Trigonal IrNi3Pt6Al2 from first principles

IrNi3Pt6Al2 was built from IrNi3Cu6Al2 (P3m1; itself made from Cu3Al by substitution) by replacing Cu by Pt.

Method
The geometry is from r2SCAN (our DFT code, 500 eV cutoff) under symmetry constraints. Single-point runs followed with the hybrid HSE06 (our DFT code). Values from PBEsol (our DFT code) and the machine-learned potential PET-OMat-S follow a separate relaxation.

Computing times, on virtual CPUs of a shared AMD EPYC server
Method | k-points | One run
r2SCAN (our DFT code) | 9×9×3 | 92 s on 1 CPU
r2SCAN (VASP) | 9×9×3 | not given
PBEsol (our DFT code) | 9×9×3 | 52 s on 1 CPU
r2SCAN+rVV10 (our DFT code) | 9×9×3 | 52 s on 1 CPU
HSE06 (our DFT code) | 9×9×3 | 80 s on 8 CPUs
PET-OMat-S | n/a | under 1 s on 1 CPU
One run is the wall time to compute the 12-atom cell from scratch, at fixed geometry with those k-points, plus any analysis of its bands, orbitals and charges, which differs between methods.

A machine-learned potential finds that this structure, once disturbed, distorts and gains at least 107 meV per atom. The properties listed below are for a state with no moment on Ni. HSE06 tends to make a metal's bands too wide and its moments too large, so a GGA is often nearer to measurement. The density of states is a broadened average over interpolated bands, and can be 20% or more from the value at the Fermi level itself.

Structure
The crystal is trigonal (P3m1). Its primitive cell in POSCAR format:
IrNi3Pt6Al2
1.0
4.2544 0 0
-2.1272 3.6844 0
0 0 10.7224
Al Ni Pt Ir
2 3 6 1
Direct
0 0 0.0222
0.3333 0.6667 0.3252
0 0 0.5206
0.3333 0.6667 0.5638
0.3333 0.6667 0.0593
0.3333 0.6667 0.8159
0.6667 0.3333 0.9223
0 0 0.75
0.6667 0.3333 0.4192
0.6667 0.3333 0.1636
0 0 0.2788
0.6667 0.3333 0.659

Properties
Method | Formation energy (eV/atom) | Volume per atom (Å³) | Density of states within 0.4 eV of E_F (states/eV per atom)
r2SCAN | −0.230 | 14.01 | 1.09
HSE06 | n/a | n/a | 0.63
PBEsol | −0.229 | 13.85 | 1.18
PET-OMat-S | −0.246 | 14.35 | n/a

It has no band gap in r2SCAN, and the states at the Fermi level are mainly Ni d and Pt d. It has none in HSE06 either.

Stability
At 0 K, PET-OMat-S finds it unstable, with imaginary vibration in a supercell of 48 atoms (down to 66i cm⁻¹).